Computed properties of CrPt9Au2 (P4/mmm)

This crystal was built from CrPt9Cu2 (P4/mmm) by replacing Cu by Au.

How was it computed?
PBEsol: plane-wave DFT (VASP), gave the structure
HSE06: hybrid DFT (our DFT code), at the PBEsol geometry
MACE-MPA-0: machine-learned potential, relaxed for itself

Computing times, on virtual CPUs of a shared AMD EPYC server
Method | k-points | One run
PBEsol (VASP) | 9×9×3 | not given
MS1 (VASP) | 9×9×3 | not given
r2SCAN (our DFT code) | 9×9×3 | 97 s on 1 CPU
HSE06 (our DFT code) | 9×9×3 | 77 s on 16 CPUs
HISS (our DFT code) | 9×9×3 | 96 s on 16 CPUs
MACE-MPA-0 | n/a | under 1 s on 1 CPU
PBEsol+DMFT (w2dynamics) | 10×10×4 | not given
One run is the wall time to compute the 12-atom cell from scratch, at fixed geometry with those k-points, plus any analysis of its bands, orbitals and charges, which differs between methods. DMFT's k-points and times are for primitive cells, which can have fewer atoms, and one run covers its bands and all the iterations of its loop.

HSE06 tends to make a metal's bands too wide and its moments too large, so a GGA is often nearer to measurement. The density of states is a broadened average over interpolated bands, and can be 20% or more from the value at the Fermi level itself. The spins were started parallel, and another order may lie lower.

What does the calculation predict?
Property | Method and value
Formation energy (eV/atom) | PBEsol gives −0.048, MACE-MPA-0 gives −0.054
Spin moment per atom (μB) | PBEsol gives 0.22, HSE06 gives 0.46
Volume per atom (Å³) | PBEsol gives 15.09, MACE-MPA-0 gives 15.73
Bulk modulus (GPa) | MACE-MPA-0 gives 218
Density of states within 0.4 eV of E_F (states/eV per atom) | PBEsol gives 1.14, HSE06 gives 0.61

It has no band gap in PBEsol, and the states at the Fermi level are mainly Pt d. It has none in HSE06 or HISS either. In Quantum ESPRESSO, PBEsol converged to another spin state. Dynamical mean-field theory (PBEsol+DMFT in w2dynamics; U = 4.5 eV and J = 0.7 eV on Cr d) describes the paramagnet at 600 K. Such results depend on U and J. The paramagnet is a metal whose carriers scatter off the localised d electrons of Cr, so no mass enhancement is given. It has unscreened d moments of up to 3.3 μB.

What is known of its stability?
At 0 K, r2SCAN in our DFT code finds no imaginary vibration at the zone centre.

Where are the atoms?
The crystal is tetragonal (P4/mmm). Its primitive cell in extended XYZ format, in Å:
12
Lattice="3.9152 0 0 0 3.9152 0 0 0 11.8095" pbc="T T T"
Cr 0 0 0
Au 0 0 3.899
Au 0 0 7.911
Pt 1.958 1.958 0
Pt 0 1.958 5.905
Pt 1.958 0 5.905
Pt 1.958 1.958 3.885
Pt 1.958 1.958 7.924
Pt 0 1.958 1.855
Pt 0 1.958 9.954
Pt 1.958 0 1.855
Pt 1.958 0 9.954